Relaxed structures from a DFT study of B on O's site in Al2O3 (R-3c)

They can include metastable forms and reference structures, such as a clean host or a free molecule. Learned potentials proposed many of the starting structures, and made any amorphous part.

A periodic cell (Al32BO47, atomic moments summing to 0.6 μB), relaxed in r2SCAN:
80
Lattice="-4.7595 -8.2436 0 -9.5189 0 0 -4.7595 -2.7479 -8.6638" pbc="T T T"
Al -9.541 -8.172 -8.463
Al -14.273 -8.242 -8.418
Al -11.875 -4.093 -8.398
Al -7.135 -4.107 -8.432
O -8.615 -9.506 -7.705
O -11.113 -2.591 -7.653
O -13.365 -9.61 -7.582
O -15.919 -8.308 -7.598
O -11.184 -8.336 -7.597
O -13.549 -6.707 -7.589
O -8.768 -6.723 -7.594
O -10.969 -5.478 -7.56
O -6.164 -5.446 -7.583
O -8.776 -4.218 -7.588
O -6.439 -2.607 -7.606
O -13.389 -4.054 -7.284
Al -4.832 -2.5 -6.8
Al -11.898 -6.866 -6.729
Al -7.114 -6.825 -6.739
Al -9.525 -2.756 -6.723
Al -11.955 -9.607 -6.257
Al -16.649 -9.536 -6.338
Al -9.501 -5.516 -6.254
Al -14.255 -5.443 -6.197
B -12.731 -3.051 -5.731
O -15.008 -9.728 -5.424
O -10.316 -9.691 -5.427
O -12.649 -8.162 -5.41
O -7.866 -8.108 -5.434
O -15.193 -6.862 -5.412
O -10.428 -6.896 -5.418
O -12.623 -5.732 -5.367
O -7.858 -5.614 -5.415
O -10.155 -4.059 -5.377
O -5.563 -4.03 -5.38
O -8.066 -2.743 -5.408
Al -14.29 -8.254 -4.574
Al -9.507 -8.271 -4.587
Al -7.176 -4.126 -4.552
Al -11.816 -4.267 -4.508
Al -11.902 -6.937 -4.085
Al -7.136 -6.877 -4.093
Al -9.526 -2.753 -4.09
Al -4.765 -2.848 -4.113
O -6.222 -8.266 -3.254
O -4.016 -1.316 -3.312
O -10.968 -8.271 -3.239
O -13.554 -7.015 -3.235
O -8.784 -7.006 -3.25
O -11.158 -5.446 -3.229
O -6.429 -5.398 -3.228
O -3.85 -4.163 -3.181
O -8.6 -4.123 -3.222
O -11.146 -2.889 -3.207
O -6.421 -2.868 -3.226
O -8.795 -1.28 -3.236
Al -9.511 -5.519 -2.405
Al -4.772 -5.524 -2.411
Al -7.143 -1.383 -2.399
Al -2.388 -1.394 -2.431
Al -9.521 -8.252 -1.934
Al -14.282 -8.249 -1.925
Al -11.921 -4.123 -1.918
Al -7.142 -4.113 -1.911
O -12.634 -8.363 -1.074
O -7.866 -8.359 -1.106
O -10.241 -6.761 -1.095
O -5.511 -6.753 -1.108
O -12.825 -5.484 -1.107
O -8.071 -5.486 -1.076
O -10.266 -4.26 -1.087
O -5.503 -4.21 -1.067
O -3.097 -2.624 -1.079
O -5.678 -1.378 -1.091
O -7.886 -2.617 -1.029
O -10.411 -1.366 -1.041
Al -7.149 -6.859 -0.257
Al -11.909 -6.848 -0.289
Al -9.555 -2.81 -0.277
Al -4.751 -2.72 -0.235

A periodic cell (Al32BO47, charge +4, atomic moments summing to 0.3 μB), relaxed in r2SCAN:
80
Lattice="-4.7595 -8.2436 0 -9.5189 0 0 -4.7595 -2.7479 -8.6638" pbc="T T T"
Al -11.852 -4.008 -8.648
Al -14.263 -8.255 -8.45
Al -9.515 -8.259 -8.437
Al -7.129 -4.106 -8.425
O -11.129 -2.578 -7.669
O -13.334 -9.604 -7.594
O -8.579 -9.634 -7.557
O -11.143 -8.421 -7.6
O -15.919 -8.31 -7.616
O -13.556 -6.72 -7.58
O -8.818 -6.739 -7.611
O -6.144 -5.442 -7.583
O -8.856 -4.265 -7.583
O -6.409 -2.664 -7.565
O -11.19 -5.477 -7.489
O -13.098 -4.096 -7.231
Al -11.934 -7.079 -6.78
Al -7.14 -6.853 -6.755
Al -9.52 -2.709 -6.821
Al -4.804 -2.684 -6.726
B -11.906 -4.696 -6.469
Al -11.92 -9.683 -6.259
Al -16.597 -9.516 -6.342
Al -9.475 -5.579 -6.289
Al -14.361 -5.53 -6.234
O -10.74 -4.115 -5.693
O -12.624 -5.505 -5.456
O -15.021 -9.776 -5.422
O -10.225 -9.763 -5.399
O -12.634 -8.144 -5.429
O -7.865 -8.13 -5.443
O -15.218 -6.876 -5.419
O -10.473 -6.88 -5.444
O -7.873 -5.605 -5.441
O -5.435 -3.986 -5.415
O -8.158 -2.812 -5.434
Al -14.292 -8.225 -4.578
Al -9.491 -8.249 -4.59
Al -7.171 -4.142 -4.571
Al -11.923 -4.094 -4.278
Al -11.86 -6.917 -4.058
Al -7.138 -6.877 -4.081
Al -4.859 -2.735 -4.006
Al -9.473 -2.64 -4.023
O -10.942 -8.265 -3.272
O -6.202 -8.242 -3.252
O -8.787 -6.989 -3.273
O -13.537 -6.932 -3.301
O -6.429 -5.363 -3.264
O -8.666 -4.119 -3.3
O -6.485 -2.861 -3.26
O -4.005 -1.29 -3.277
O -8.774 -1.198 -3.263
O -11.191 -5.396 -3.234
O -3.864 -4.072 -3.203
O -11.131 -2.845 -3.24
Al -7.143 -1.35 -2.482
Al -9.51 -5.514 -2.425
Al -4.789 -5.503 -2.412
Al -2.367 -1.351 -2.411
Al -14.28 -8.218 -1.936
Al -9.492 -8.232 -1.946
Al -7.147 -4.112 -1.919
Al -11.897 -4.142 -1.81
O -7.853 -8.368 -1.085
O -12.613 -8.311 -1.132
O -10.231 -6.757 -1.113
O -5.48 -6.749 -1.099
O -12.843 -5.488 -1.07
O -8.058 -5.476 -1.092
O -10.249 -4.269 -1.096
O -5.507 -4.201 -1.063
O -7.893 -2.591 -1.083
O -3.045 -2.624 -1.073
O -5.657 -1.398 -1.122
O -10.376 -1.359 -1.043
Al -7.132 -6.867 -0.278
Al -11.875 -6.832 -0.289
Al -9.546 -2.828 -0.335
Al -4.679 -2.746 -0.327

A periodic cell (Al76BO113, charge -3), relaxed in r2SCAN:
190
Lattice="7.1392 9.6176 4.3319 11.8987 -1.3739 -4.3319 -4.7595 10.9915 -4.3319" pbc="T T T"
O 8.007 11.077 -7.763
O 7.794 8.075 -7.68
O 5.478 9.752 -7.599
Al 7.215 9.743 -6.721
Al 4.708 10.993 -6.278
Al 7.157 6.962 -6.236
Al 9.57 11.037 -6.152
O 8.791 4.173 -5.404
O 6.211 5.491 -5.418
O 10.993 5.478 -5.427
O 8.787 6.62 -5.399
O 3.985 6.734 -5.397
O 6.239 8.248 -5.4
O 1.629 8.349 -5.422
O 11.319 8.316 -5.39
O 3.783 9.615 -5.419
B 8.624 9.619 -5.414
O 1.626 10.887 -5.417
O 11.319 10.923 -5.441
O 6.237 10.986 -5.436
O 3.984 12.498 -5.437
O 8.788 12.617 -5.431
O 6.213 13.739 -5.415
O 10.995 13.765 -5.406
O 8.793 15.063 -5.428
Al 9.571 8.199 -4.68
Al 7.133 4.123 -4.581
Al 11.903 4.136 -4.573
Al 4.713 8.239 -4.556
Al -0.02 8.258 -4.574
Al 7.159 12.268 -4.597
Al 2.37 12.37 -4.571
Al 11.924 12.385 -4.569
Al 9.523 16.506 -4.572
Al 11.867 1.418 -4.14
Al 4.76 5.494 -4.098
Al 9.504 5.478 -4.085
Al 7.218 9.49 -4.105
Al 2.371 9.624 -4.098
Al 11.896 9.623 -4.09
Al 4.772 13.725 -4.101
Al 9.501 13.755 -4.097
Al 11.917 17.87 -4.074
Al -2.411 9.66 -4.01
O -1.524 11.134 -3.403
O 8.033 -0.003 -3.255
O 10.207 1.298 -3.308
O 12.619 2.894 -3.272
O 5.67 4.112 -3.251
O 3.103 5.381 -3.252
O 12.629 5.4 -3.255
O 0.733 6.977 -3.25
O 10.255 6.956 -3.26
O 0.743 9.496 -3.261
O 3.118 11.102 -3.259
O 0.948 12.372 -3.26
O 10.439 12.364 -3.263
O 3.114 13.633 -3.251
O 15.006 15.196 -3.253
O 12.79 16.462 -3.277
O 7.854 2.85 -3.248
O 10.436 4.123 -3.247
O 7.855 5.349 -3.229
O 5.452 6.94 -3.195
O -1.459 8.245 -3.239
O 3.284 8.242 -3.248
O 12.85 8.241 -3.239
O 5.483 9.479 -3.233
O 12.647 11.112 -3.24
O 7.796 11.161 -3.151
O 5.655 12.389 -3.223
O 12.631 13.626 -3.248
O -1.644 13.656 -3.239
O 7.864 13.659 -3.245
O 5.486 15.225 -3.247
O 10.242 15.23 -3.248
O 8.054 16.498 -3.244
O 10.244 17.753 -3.249
O 8.007 8.157 -3.066
O 10.377 9.476 -3.096
Al 9.49 10.95 -2.49
Al 4.747 2.746 -2.41
Al 9.516 2.743 -2.406
Al 14.268 2.768 -2.409
Al 7.109 6.821 -2.358
Al -2.397 6.857 -2.399
Al 2.387 6.865 -2.405
Al 11.892 6.879 -2.408
Al -0.003 10.99 -2.409
Al 4.78 10.981 -2.425
Al 14.277 10.989 -2.405
Al 2.381 15.106 -2.401
Al 7.137 15.114 -2.412
Al 11.907 15.121 -2.401
Al 9.497 19.231 -2.404
Al 4.734 0.008 -1.922
Al 2.383 4.127 -1.942
Al 7.138 4.101 -1.927
Al 11.895 4.118 -1.918
Al 0.025 8.228 -1.932
Al 4.77 8.242 -1.92
Al 9.494 8.229 -1.947
Al 14.276 8.246 -1.928
Al 16.655 12.35 -1.932
Al 2.389 12.364 -1.928
Al 7.137 12.375 -1.924
Al 11.883 12.353 -1.928
Al 0.002 16.494 -1.92
Al 4.757 16.489 -1.921
Al 9.508 16.484 -1.927
O 4.02 1.521 -1.112
O 1.462 2.778 -1.137
O 6.208 2.751 -1.083
O -0.728 4.029 -1.103
O 4.028 4.024 -1.086
O 8.788 4.008 -1.08
O 1.655 5.609 -1.089
O 6.409 5.579 -1.063
O 11.169 5.599 -1.079
O 15.925 5.615 -1.088
O 3.839 6.865 -1.075
O 13.357 6.879 -1.079
O 1.677 8.117 -1.087
O 11.163 8.1 -1.057
O 15.917 8.134 -1.084
O 4.029 9.723 -1.08
O 8.786 9.729 -1.069
O 13.538 9.727 -1.083
O 1.514 10.992 -1.086
O 6.202 10.993 -1.061
O 10.979 11.008 -1.06
O 15.721 10.979 -1.096
O 4.031 12.254 -1.081
O 8.791 12.269 -1.072
O 13.542 12.252 -1.082
O 11.166 13.846 -1.09
O 1.68 13.866 -1.079
O 6.407 13.858 -1.078
O 3.849 15.109 -1.083
O 8.589 15.118 -1.083
O 1.654 16.372 -1.089
O 6.407 16.375 -1.079
O 4.032 17.959 -1.095
O 6.217 19.22 -1.109
O 8.601 6.837 -1.03
O 6.378 8.108 -1.02
Al 9.516 13.739 -0.251
Al 2.354 1.388 -0.221
Al 4.758 5.492 -0.232
Al 9.522 5.484 -0.227
Al 2.382 9.618 -0.243
Al 7.138 9.611 -0.244
Al 11.878 9.613 -0.248
Al 16.661 9.615 -0.247
Al 4.759 13.736 -0.244
Al 2.378 17.854 -0.244
Al 4.749 2.74 0.242
Al 2.383 6.875 0.238
Al 11.888 6.872 0.24
Al 4.762 10.989 0.231
Al 9.516 10.995 0.207
Al 14.265 10.99 0.236
Al 2.388 15.116 0.246
Al 7.133 15.12 0.234
Al 7.148 6.867 0.262
O 5.486 4.227 1.085
O 3.301 5.503 1.081
O 8.055 5.483 1.098
O 5.488 6.746 1.096
O 10.247 6.748 1.094
O 3.118 8.352 1.082
O 7.867 8.353 1.094
O 12.621 8.357 1.08
O 5.675 9.617 1.083
O 10.433 9.618 1.082
O 3.12 10.88 1.089
O 7.868 10.881 1.07
O 12.623 10.879 1.082
O 5.489 12.485 1.073
O 10.245 12.486 1.071
O 3.303 13.732 1.08
O 8.053 13.753 1.067
O 5.485 15.002 1.08
Al 4.762 8.246 1.933
Al 7.15 12.366 1.903
Al 9.515 8.24 1.956
Al 7.137 9.624 2.408
O 6.2 8.243 3.225
O 8.784 9.506 3.233
O 6.374 11.124 3.186

A periodic cell (Al76BO113, charge -1), relaxed in r2SCAN:
190
Lattice="7.1392 9.6176 4.3319 11.8987 -1.3739 -4.3319 -4.7595 10.9915 -4.3319" pbc="T T T"
O 8.032 11.073 -7.727
O 5.464 9.756 -7.592
O 7.877 8.191 -7.512
Al 7.11 9.808 -6.72
Al 4.686 11.006 -6.272
Al 9.61 11.056 -6.328
Al 7.135 6.921 -6.22
O 8.783 4.215 -5.409
O 6.207 5.493 -5.413
O 10.98 5.493 -5.416
O 3.989 6.733 -5.408
O 8.791 6.709 -5.382
O 1.629 8.347 -5.42
O 6.266 8.273 -5.386
O 11.276 8.324 -5.382
O 3.79 9.614 -5.418
B 8.661 9.62 -5.415
O 1.63 10.885 -5.416
O 11.278 10.918 -5.446
O 6.266 10.959 -5.446
O 3.992 12.495 -5.426
O 8.795 12.531 -5.447
O 6.211 13.737 -5.418
O 10.985 13.753 -5.414
O 8.787 15.024 -5.423
Al 7.128 4.121 -4.573
Al 11.9 4.138 -4.575
Al -0.014 8.25 -4.57
Al 4.687 8.222 -4.561
Al 7.138 12.311 -4.612
Al 2.367 12.368 -4.568
Al 11.922 12.381 -4.575
Al 9.52 16.49 -4.573
Al 9.609 8.185 -4.5
Al 11.869 1.421 -4.14
Al 4.751 5.486 -4.093
Al 9.501 5.476 -4.083
Al 7.111 9.426 -4.111
Al 2.364 9.624 -4.096
Al 11.913 9.627 -4.095
Al -2.385 9.65 -4.063
Al 4.764 13.725 -4.095
Al 9.513 13.731 -4.106
Al 11.899 17.873 -4.079
O 8.032 0 -3.253
O 10.214 1.291 -3.293
O 12.619 2.886 -3.27
O 5.67 4.113 -3.252
O 3.096 5.381 -3.257
O 0.734 9.503 -3.254
O 7.88 11.043 -3.321
O -1.582 11.139 -3.339
O 3.113 11.101 -3.257
O 0.936 12.37 -3.26
O 10.443 12.353 -3.263
O 7.864 13.609 -3.259
O -1.642 13.668 -3.274
O 10.242 15.22 -3.256
O 12.816 16.494 -3.252
O 7.855 2.853 -3.249
O 10.435 4.123 -3.247
O 7.855 5.358 -3.229
O 12.628 5.395 -3.248
O 5.455 6.947 -3.209
O 10.258 6.945 -3.223
O 0.724 6.979 -3.249
O 3.278 8.239 -3.25
O 12.838 8.245 -3.235
O -1.46 8.259 -3.236
O 5.467 9.475 -3.238
O 10.319 9.473 -3.158
O 12.64 11.11 -3.244
O 5.682 12.356 -3.246
O 3.115 13.63 -3.244
O 12.63 13.633 -3.249
O 5.484 15.216 -3.245
O 15.005 15.246 -3.239
O 8.053 16.48 -3.247
O 10.24 17.747 -3.248
O 8.034 8.162 -3.103
Al 4.745 2.747 -2.417
Al 9.512 2.749 -2.408
Al 14.266 2.775 -2.414
Al 7.11 6.823 -2.358
Al -2.386 6.881 -2.392
Al 2.376 6.864 -2.405
Al 11.906 6.872 -2.392
Al 0.012 10.988 -2.4
Al 4.764 10.976 -2.419
Al 9.516 10.962 -2.436
Al 14.279 10.993 -2.407
Al 2.38 15.11 -2.395
Al 7.133 15.097 -2.413
Al 11.898 15.119 -2.405
Al 9.495 19.227 -2.405
Al 7.134 12.354 -1.954
Al 4.744 0.004 -1.926
Al 2.38 4.134 -1.949
Al 7.136 4.104 -1.923
Al 11.89 4.121 -1.924
Al 0.018 8.237 -1.924
Al 4.759 8.233 -1.915
Al 9.492 8.221 -1.884
Al 14.276 8.246 -1.925
Al 2.389 12.369 -1.926
Al 11.891 12.358 -1.93
Al 16.65 12.369 -1.934
Al 0.006 16.494 -1.917
Al 4.753 16.495 -1.908
Al 9.5 16.478 -1.931
O 4.019 1.507 -1.11
O 6.207 2.747 -1.083
O 1.454 2.778 -1.14
O -0.733 4.032 -1.103
O 4.028 4.021 -1.094
O 8.786 4.007 -1.077
O 1.648 5.611 -1.092
O 6.407 5.584 -1.062
O 11.169 5.598 -1.069
O 15.93 5.614 -1.079
O 3.834 6.864 -1.075
O 13.356 6.872 -1.077
O 1.668 8.123 -1.083
O 11.162 8.111 -1.057
O 15.922 8.135 -1.082
O 4.032 9.724 -1.08
O 8.784 9.725 -1.068
O 13.541 9.728 -1.082
O 1.499 10.993 -1.084
O 6.222 10.98 -1.096
O 10.973 10.994 -1.076
O 15.723 10.993 -1.094
O 8.781 12.242 -1.111
O 4.037 12.252 -1.087
O 13.541 12.254 -1.082
O 6.406 13.846 -1.093
O 11.161 13.842 -1.092
O 1.674 13.866 -1.08
O 3.844 15.12 -1.071
O 8.584 15.106 -1.095
O 1.654 16.385 -1.072
O 6.404 16.375 -1.077
O 4.022 17.984 -1.057
O 6.21 19.232 -1.092
O 8.595 6.839 -1.026
O 6.386 8.109 -1.039
Al 2.351 1.397 -0.281
Al 16.653 9.627 -0.252
Al 9.507 13.73 -0.261
Al 4.753 5.493 -0.233
Al 9.52 5.477 -0.219
Al 2.384 9.617 -0.238
Al 7.132 9.607 -0.24
Al 11.889 9.613 -0.243
Al 4.759 13.739 -0.246
Al 2.376 17.875 -0.212
Al 4.764 2.751 0.229
Al 2.38 6.876 0.239
Al 4.759 10.992 0.232
Al 9.512 10.987 0.224
Al 14.263 10.994 0.236
Al 2.388 15.131 0.249
Al 7.129 15.118 0.232
Al 7.141 6.862 0.269
Al 11.888 6.864 0.25
O 5.489 4.233 1.087
O 3.301 5.506 1.082
O 8.059 5.489 1.11
O 5.488 6.755 1.101
O 10.243 6.751 1.106
O 3.114 8.354 1.086
O 7.863 8.354 1.096
O 12.617 8.352 1.084
O 5.677 9.619 1.083
O 10.432 9.616 1.082
O 3.116 10.883 1.087
O 7.862 10.881 1.069
O 12.618 10.878 1.079
O 5.485 12.485 1.067
O 10.238 12.48 1.061
O 3.3 13.745 1.083
O 8.052 13.745 1.055
O 5.481 15.011 1.081
Al 4.758 8.247 1.934
Al 9.512 8.246 1.941
Al 7.139 12.372 1.897
Al 7.131 9.629 2.405
O 8.782 9.51 3.234
O 6.383 11.125 3.204
O 6.218 8.256 3.262

A periodic cell (Al76BO113, charge +1), relaxed in r2SCAN:
190
Lattice="7.1392 9.6176 4.3319 11.8987 -1.3739 -4.3319 -4.7595 10.9915 -4.3319" pbc="T T T"
O 8.019 11.122 -7.721
O 5.479 9.76 -7.594
O 8.062 8.306 -7.3
Al 7.088 9.855 -6.789
Al 4.715 11.014 -6.26
Al 9.488 11.129 -6.286
Al 7.163 6.889 -6.2
B 8.962 9.118 -6.218
O 8.786 4.176 -5.415
O 6.22 5.499 -5.416
O 10.991 5.478 -5.422
O 8.778 6.6 -5.366
O 4.05 6.77 -5.431
O 1.658 8.355 -5.418
O 6.448 8.404 -5.385
O 3.841 9.623 -5.416
O 1.646 10.878 -5.414
O 6.405 10.91 -5.419
O 11.141 10.873 -5.411
O 4.02 12.483 -5.407
O 8.763 12.525 -5.424
O 6.211 13.746 -5.415
O 10.966 13.732 -5.43
O 8.793 15.019 -5.42
O 11.348 8.286 -5.337
Al 7.138 4.111 -4.572
Al 11.915 4.143 -4.582
Al 9.629 8.106 -4.593
Al 0.019 8.236 -4.567
Al 4.757 8.248 -4.571
Al 2.367 12.359 -4.566
Al 7.13 12.384 -4.566
Al 11.894 12.358 -4.576
Al 9.529 16.498 -4.574
Al 11.845 1.457 -4.155
Al 9.51 5.44 -4.08
Al 4.766 5.496 -4.096
Al -2.343 9.569 -4.142
Al 2.381 9.619 -4.091
Al 11.915 9.605 -4.057
Al 4.754 13.741 -4.089
Al 9.526 13.755 -4.091
Al 11.908 17.877 -4.091
Al 7.092 9.579 -4.043
O 10.229 1.278 -3.259
O 12.625 2.889 -3.269
O 5.676 4.12 -3.25
O 3.116 5.389 -3.265
O 12.635 5.394 -3.253
O 0.745 6.978 -3.256
O 5.497 6.985 -3.256
O 3.31 8.244 -3.256
O 8.071 8.236 -3.26
O 0.733 9.505 -3.252
O 10.261 9.485 -3.251
O 7.894 11.064 -3.316
O 5.688 12.361 -3.25
O 10.44 12.367 -3.261
O -1.67 13.626 -3.266
O 3.098 13.622 -3.25
O 7.872 13.622 -3.252
O 12.632 13.638 -3.255
O 10.27 15.236 -3.258
O 15.007 15.267 -3.272
O 8.069 16.488 -3.25
O 8.05 0.001 -3.249
O 7.856 2.849 -3.239
O 10.444 4.112 -3.242
O 7.863 5.358 -3.233
O 10.258 6.941 -3.237
O -1.45 8.228 -3.241
O 12.85 8.245 -3.216
O 5.471 9.512 -3.235
O 3.105 11.105 -3.248
O 12.626 11.107 -3.246
O 0.893 12.343 -3.238
O 5.485 15.226 -3.247
O 12.889 16.538 -3.242
O 10.26 17.756 -3.249
O -1.75 10.972 -3.044
Al 4.751 2.752 -2.414
Al 9.509 2.754 -2.4
Al 14.264 2.791 -2.421
Al -2.378 6.847 -2.394
Al 2.4 6.87 -2.413
Al 7.146 6.858 -2.409
Al 11.913 6.868 -2.397
Al 4.751 10.999 -2.397
Al 9.529 10.976 -2.427
Al 14.276 10.988 -2.403
Al 2.37 15.103 -2.417
Al 7.143 15.116 -2.412
Al 11.922 15.126 -2.408
Al 9.511 19.233 -2.408
Al 0.03 10.959 -2.329
Al 2.385 4.146 -1.962
Al 4.756 0.002 -1.925
Al 7.13 4.112 -1.923
Al 11.893 4.13 -1.927
Al 0.041 8.211 -1.925
Al 4.763 8.243 -1.919
Al 9.52 8.241 -1.938
Al 14.285 8.244 -1.918
Al 2.384 12.369 -1.921
Al 7.138 12.371 -1.926
Al 11.896 12.369 -1.927
Al 16.652 12.351 -1.94
Al -0.016 16.478 -1.945
Al 4.759 16.483 -1.926
Al 9.528 16.489 -1.931
O 1.441 2.799 -1.153
O 3.993 1.458 -1.05
O 6.198 2.734 -1.08
O -0.734 4.035 -1.105
O 4.022 4 -1.092
O 8.782 4.008 -1.075
O 1.663 5.615 -1.096
O 6.411 5.601 -1.081
O 11.171 5.607 -1.074
O 15.953 5.606 -1.077
O 3.857 6.861 -1.09
O 8.598 6.868 -1.084
O 13.364 6.872 -1.073
O 1.692 8.123 -1.089
O 6.416 8.13 -1.086
O 11.168 8.126 -1.08
O 15.944 8.126 -1.084
O 4.038 9.731 -1.076
O 8.79 9.726 -1.095
O 13.549 9.728 -1.074
O 1.487 11.014 -1.061
O 6.229 10.989 -1.093
O 10.977 10.987 -1.091
O 15.728 10.987 -1.091
O 8.789 12.247 -1.107
O 4.039 12.257 -1.09
O 13.541 12.251 -1.081
O 1.646 13.846 -1.085
O 6.41 13.857 -1.094
O 11.173 13.857 -1.093
O 3.828 15.118 -1.083
O 8.602 15.117 -1.099
O 1.625 16.341 -1.102
O 6.41 16.383 -1.084
O 4.003 17.984 -1.052
O 6.212 19.237 -1.068
Al 2.3 1.449 -0.312
Al 4.764 5.485 -0.253
Al 16.648 9.631 -0.258
Al 9.519 13.74 -0.265
Al 2.33 17.774 -0.301
Al 9.516 5.494 -0.242
Al 2.389 9.618 -0.231
Al 7.144 9.614 -0.248
Al 11.896 9.613 -0.244
Al 4.763 13.742 -0.25
Al 4.753 2.732 0.238
Al 2.389 6.88 0.229
Al 7.138 6.867 0.235
Al 11.898 6.867 0.244
Al 4.762 10.988 0.242
Al 9.522 10.993 0.221
Al 14.266 10.991 0.243
Al 2.383 15.095 0.244
Al 7.138 15.118 0.229
O 8.063 13.75 1.047
O 5.478 4.222 1.072
O 3.305 5.503 1.073
O 8.057 5.5 1.094
O 5.496 6.755 1.09
O 10.241 6.76 1.097
O 3.121 8.351 1.085
O 7.868 8.354 1.087
O 12.617 8.352 1.09
O 5.689 9.61 1.084
O 10.435 9.621 1.083
O 3.12 10.88 1.091
O 7.875 10.877 1.072
O 12.613 10.878 1.092
O 5.49 12.48 1.066
O 10.249 12.477 1.065
O 3.299 13.734 1.077
O 5.484 14.999 1.069
Al 4.761 8.24 1.92
Al 9.514 8.254 1.9
Al 7.143 12.377 1.883
Al 7.135 9.63 2.4
O 6.39 11.124 3.212
O 6.259 8.247 3.287
O 8.792 9.506 3.272

A periodic cell (Al76BO113, charge +3), relaxed in r2SCAN:
190
Lattice="7.1392 9.6176 4.3319 11.8987 -1.3739 -4.3319 -4.7595 10.9915 -4.3319" pbc="T T T"
O 5.451 9.742 -7.597
O 8.08 11.003 -7.555
O 8.194 8.367 -7.325
Al 6.977 9.752 -6.742
B 9.165 9.065 -6.562
Al 4.702 11.029 -6.254
Al 7.143 6.846 -6.192
Al 9.592 11.206 -6.238
O 8.785 4.253 -5.427
O 6.224 5.499 -5.41
O 10.975 5.502 -5.421
O 4.06 6.773 -5.439
O 8.807 6.773 -5.398
O 11.187 8.33 -5.403
O 1.676 8.356 -5.422
O 6.492 8.426 -5.416
O 3.855 9.628 -5.416
O 1.655 10.878 -5.414
O 6.455 10.876 -5.397
O 11.172 10.882 -5.421
O 4.027 12.486 -5.401
O 8.772 12.514 -5.397
O 6.217 13.743 -5.413
O 10.966 13.729 -5.436
O 8.796 15.014 -5.417
Al 7.141 4.116 -4.563
Al 11.906 4.133 -4.579
Al 0.048 8.215 -4.59
Al 4.74 8.244 -4.569
Al 2.373 12.364 -4.568
Al 11.916 12.387 -4.561
Al 9.528 16.5 -4.578
Al 9.6 8.162 -4.451
Al 7.133 12.399 -4.547
Al -2.301 9.503 -4.311
Al 11.871 1.415 -4.104
Al 4.761 5.496 -4.089
Al 9.524 5.463 -4.081
Al 2.387 9.624 -4.093
Al 11.924 9.633 -4.052
Al 4.756 13.743 -4.086
Al 9.531 13.764 -4.077
Al 11.891 17.868 -4.111
Al 7.034 9.619 -3.965
O 12.631 2.864 -3.25
O 3.114 5.391 -3.258
O 7.872 5.391 -3.254
O 12.63 5.385 -3.253
O 0.735 6.982 -3.258
O 5.502 7.002 -3.275
O -1.455 8.236 -3.281
O 3.299 8.243 -3.255
O 8.075 8.277 -3.288
O 0.726 9.506 -3.253
O 10.243 9.508 -3.277
O 7.898 11.071 -3.301
O 10.449 12.374 -3.261
O -1.661 13.61 -3.268
O 12.644 13.653 -3.253
O 5.489 15.223 -3.251
O 10.278 15.241 -3.259
O 15.018 15.313 -3.267
O 8.074 16.488 -3.253
O 10.261 17.756 -3.255
O 8.056 0.01 -3.25
O 10.25 1.256 -3.229
O 7.871 2.864 -3.246
O 5.685 4.129 -3.248
O 10.447 4.115 -3.249
O 10.251 6.958 -3.216
O 12.82 8.247 -3.243
O 5.434 9.516 -3.229
O 3.097 11.108 -3.239
O 12.632 11.122 -3.246
O 0.898 12.353 -3.242
O 5.689 12.358 -3.248
O 3.102 13.623 -3.249
O 7.875 13.624 -3.243
O 12.916 16.56 -3.239
O -1.703 10.915 -3.116
Al 4.758 2.759 -2.418
Al 9.517 2.76 -2.4
Al 14.268 2.815 -2.419
Al -2.36 6.863 -2.415
Al 2.388 6.87 -2.414
Al 7.138 6.864 -2.409
Al 11.92 6.864 -2.393
Al 4.737 11.012 -2.379
Al 9.53 11.003 -2.406
Al 14.284 10.999 -2.399
Al 2.372 15.102 -2.424
Al 7.147 15.12 -2.411
Al 11.917 15.127 -2.406
Al 9.518 19.234 -2.417
Al 0.093 10.971 -2.347
Al -0.017 16.479 -1.956
Al 4.778 0.003 -1.946
Al 2.379 4.143 -1.947
Al 7.136 4.119 -1.923
Al 11.894 4.131 -1.922
Al 0.023 8.217 -1.938
Al 4.745 8.246 -1.912
Al 9.528 8.248 -1.873
Al 14.284 8.252 -1.921
Al 2.392 12.379 -1.917
Al 7.134 12.381 -1.907
Al 11.904 12.378 -1.917
Al 16.657 12.373 -1.927
Al 4.766 16.464 -1.949
Al 9.531 16.487 -1.936
O 6.205 2.738 -1.084
O 1.436 2.778 -1.096
O -0.735 4.021 -1.082
O 4.02 3.996 -1.087
O 8.787 4.012 -1.083
O 1.652 5.615 -1.091
O 6.408 5.61 -1.092
O 11.176 5.611 -1.08
O 15.957 5.607 -1.08
O 3.841 6.867 -1.09
O 8.591 6.876 -1.09
O 13.365 6.875 -1.084
O 1.658 8.139 -1.088
O 6.414 8.14 -1.103
O 11.177 8.14 -1.081
O 15.945 8.13 -1.091
O 4.03 9.736 -1.071
O 8.788 9.735 -1.09
O 13.556 9.738 -1.082
O 1.464 10.998 -1.063
O 6.224 10.994 -1.09
O 10.977 10.993 -1.097
O 15.738 11.005 -1.081
O 4.034 12.262 -1.077
O 8.79 12.254 -1.097
O 13.55 12.261 -1.08
O 1.652 13.846 -1.082
O 6.41 13.859 -1.084
O 11.176 13.863 -1.087
O 3.83 15.124 -1.076
O 8.605 15.12 -1.092
O 1.619 16.33 -1.106
O 6.412 16.38 -1.094
O 3.989 17.967 -1.103
O 6.242 19.209 -1.126
O 4.007 1.445 -1.048
Al 2.329 1.431 -0.332
Al 4.759 5.49 -0.26
Al 9.52 5.492 -0.254
Al 11.909 9.626 -0.251
Al 16.644 9.634 -0.259
Al 9.522 13.746 -0.253
Al 2.315 17.76 -0.343
Al 2.389 9.614 -0.227
Al 7.135 9.622 -0.246
Al 4.765 13.745 -0.239
Al 4.769 2.745 0.225
Al 2.377 6.881 0.228
Al 7.132 6.864 0.229
Al 11.911 6.867 0.24
Al 9.519 11.006 0.231
Al 14.272 11.002 0.243
Al 2.394 15.101 0.243
Al 7.142 15.109 0.232
Al 4.757 10.994 0.254
O 5.479 4.227 1.069
O 3.304 5.507 1.069
O 8.057 5.495 1.081
O 5.494 6.761 1.085
O 10.245 6.753 1.068
O 3.108 8.356 1.082
O 7.864 8.358 1.069
O 12.63 8.359 1.078
O 5.689 9.617 1.091
O 10.444 9.63 1.067
O 3.109 10.885 1.091
O 7.874 10.881 1.09
O 12.62 10.887 1.087
O 5.487 12.479 1.084
O 10.247 12.478 1.082
O 8.064 13.744 1.072
O 3.306 13.752 1.09
O 5.491 15.005 1.077
Al 9.523 8.252 1.815
Al 4.753 8.245 1.908
Al 7.133 12.379 1.909
Al 7.139 9.626 2.395
O 6.269 8.25 3.29
O 8.813 9.495 3.259
O 6.423 11.104 3.268
